Relaxed structures: Cu2AlGaO4

One point defect at a time was put into Cu2AlGaO4: Cu vacancy; Al vacancy; Ga-on-Al antisite. The perfect cell has 32 atoms. Its lattice was held, and the atoms relaxed.

A neutral Cu vacancy in Cu2AlGaO4 (P-3m1), 32-atom cell, spin-polarized, relaxed in PBE (VASP):
{"group": "P3m1", "cell": {"a": 5.901, "c": 11.503}, "sites": [["Al", "1a", 0, 0, 0.0007], ["Al", "3d", 0.0069, 0.5034, 0.9971], ["Cu", "1c", "2/3", "1/3", 0.2463], ["Cu", "3d", 0.1631, 0.3262, 0.2461], ["Cu", "3d", 0.3302, 0.1651, 0.7538], ["Ga", "1a", 0, 0, 0.499], ["Ga", "3d", 0.0054, 0.5027, 0.5028], ["O", "1b", "1/3", "2/3", 0.5867], ["O", "1b", "1/3", "2/3", 0.9225], ["O", "1c", "2/3", "1/3", 0.0821], ["O", "1c", "2/3", "1/3", 0.4104], ["O", "3d", 0.1639, 0.3278, 0.0845], ["O", "3d", 0.1646, 0.3292, 0.4071], ["O", "3d", 0.3316, 0.1658, 0.592], ["O", "3d", 0.332, 0.166, 0.916]]}

A neutral Al vacancy in Cu2AlGaO4 (P-3m1), 32-atom cell, spin-polarized, relaxed in PBE (VASP):
{"group": "P-3m1", "cell": {"a": 5.901, "c": 11.503}, "sites": [["Al", "3e", 0, 0.5, 0], ["Cu", "2d", "1/3", "2/3", 0.7529], ["Cu", "6i", 0.1763, 0.3527, 0.2435], ["Ga", "1b", 0, 0, 0.5], ["Ga", "3f", 0, 0.5, 0.5], ["O", "2d", "1/3", "2/3", 0.5901], ["O", "2d", "1/3", "2/3", 0.912], ["O", "6i", 0.1665, 0.3329, 0.4082], ["O", "6i", 0.1826, 0.3652, 0.0871]]}

A neutral Ga-on-Al antisite in Cu2AlGaO4 (P-3m1), 32-atom cell, relaxed in PBE (VASP):
{"group": "P-3m1", "cell": {"a": 5.901, "c": 11.503}, "sites": [["Al", "3e", 0, 0.5, 0], ["Cu", "2d", "1/3", "2/3", 0.7533], ["Cu", "6i", 0.1685, 0.3369, 0.2471], ["Ga", "1a", 0, 0, 0], ["Ga", "1b", 0, 0, 0.5], ["Ga", "3f", 0, 0.5, 0.5], ["O", "2d", "1/3", "2/3", 0.5906], ["O", "2d", "1/3", "2/3", 0.9161], ["O", "6i", 0.1666, 0.3333, 0.4096], ["O", "6i", 0.1721, 0.3443, 0.0843]]}
